Relaxed structures: Ti3TaC2

In Ti3TaC2, one C atom in 8 (next to 6 Ti) was replaced by B or Ge. All runs used one cell of 24 atoms, in which the atoms and the lattice relaxed.

Ti3TaC2 (R-3m), relaxed in r2SCAN:
{"group": "R-3m", "cell": {"a": 6.191, "c": 14.498}, "sites": [["C", "3a", 0, 0, 0], ["C", "9e", 0, 0.5, 0], ["Ta", "6c", 0, 0, 0.2544], ["Ti", "18h", 0.0046, 0.5023, 0.7462]]}

Ti3TaC2 (R-3m), relaxed in HSE06:
{"group": "R-3m", "cell": {"a": 6.168, "c": 14.452}, "sites": [["C", "3a", 0, 0, 0], ["C", "9e", 0, 0.5, 0], ["Ta", "6c", 0, 0, 0.2542], ["Ti", "18h", 0.0039, 0.502, 0.7452]]}

B substituting for C (next to 6 Ti) in Ti3TaC2 (R-3m), 1 in 8, relaxed in r2SCAN:
{"group": "R-3m", "cell": {"a": 6.217, "c": 28.94}, "sites": [["B", "3a", 0, 0, 0], ["C", "3b", 0, 0, 0.5], ["C", "9d", 0, 0.5, 0.5], ["C", "9e", 0, 0.5, 0], ["Ta", "6c", 0, 0, 0.1266], ["Ta", "6c", 0, 0, 0.3729], ["Ti", "18h", 0.0034, 0.5017, 0.3738], ["Ti", "18h", 0.0039, 0.502, 0.1272]]}

B substituting for C (next to 6 Ti) in Ti3TaC2 (R-3m), 1 in 8, relaxed in PBEsol:
{"group": "R-3m", "cell": {"a": 6.169, "c": 28.689}, "sites": [["B", "3a", 0, 0, 0], ["C", "3b", 0, 0, 0.5], ["C", "9d", 0, 0.5, 0.5], ["C", "9e", 0, 0.5, 0], ["Ta", "6c", 0, 0, 0.1259], ["Ta", "6c", 0, 0, 0.3735], ["Ti", "18h", 0.003, 0.5015, 0.1271], ["Ti", "18h", 0.0046, 0.5023, 0.374]]}

B substituting for C (next to 6 Ti) in Ti3TaC2 (R-3m), 1 in 8, relaxed in HSE06:
{"group": "R-3m", "cell": {"a": 6.195, "c": 28.835}, "sites": [["B", "3a", 0, 0, 0], ["C", "3b", 0, 0, 0.5], ["C", "9d", 0, 0.5, 0.5], ["C", "9e", 0, 0.5, 0], ["Ta", "6c", 0, 0, 0.1263], ["Ta", "6c", 0, 0, 0.3731], ["Ti", "18h", 0.003, 0.5015, 0.1278], ["Ti", "18h", 0.0044, 0.5022, 0.3733]]}

Ge substituting for C (next to 6 Ti) in Ti3TaC2 (R-3m), 1 in 8, relaxed in r2SCAN:
{"group": "R-3m", "cell": {"a": 6.303, "c": 29.096}, "sites": [["C", "3b", 0, 0, 0.5], ["C", "9d", 0, 0.5, 0.5], ["C", "9e", 0, 0.5, 0], ["Ge", "3a", 0, 0, 0], ["Ta", "6c", 0, 0, 0.1268], ["Ta", "6c", 0, 0, 0.3736], ["Ti", "18h", 0.0045, 0.5022, 0.1283], ["Ti", "18h", 0.0352, 0.5176, 0.3764]]}

Ge substituting for C (next to 6 Ti) in Ti3TaC2 (R-3m), 1 in 8, relaxed in PBEsol:
{"group": "R-3m", "cell": {"a": 6.257, "c": 28.811}, "sites": [["C", "3b", 0, 0, 0.5], ["C", "9d", 0, 0.5, 0.5], ["C", "9e", 0, 0.5, 0], ["Ge", "3a", 0, 0, 0], ["Ta", "6c", 0, 0, 0.1261], ["Ta", "6c", 0, 0, 0.3739], ["Ti", "18h", 0.0038, 0.5019, 0.1282], ["Ti", "18h", 0.0351, 0.5176, 0.3767]]}

Ge substituting for C (next to 6 Ti) in Ti3TaC2 (R-3m), 1 in 8, relaxed in HSE06:
{"group": "R-3m", "cell": {"a": 6.281, "c": 28.985}, "sites": [["C", "3b", 0, 0, 0.5], ["C", "9d", 0, 0.5, 0.5], ["C", "9e", 0, 0.5, 0], ["Ge", "3a", 0, 0, 0], ["Ta", "6c", 0, 0, 0.1264], ["Ta", "6c", 0, 0, 0.3742], ["Ti", "18h", 0.0035, 0.5017, 0.1288], ["Ti", "18h", 0.0368, 0.5184, 0.3759]]}
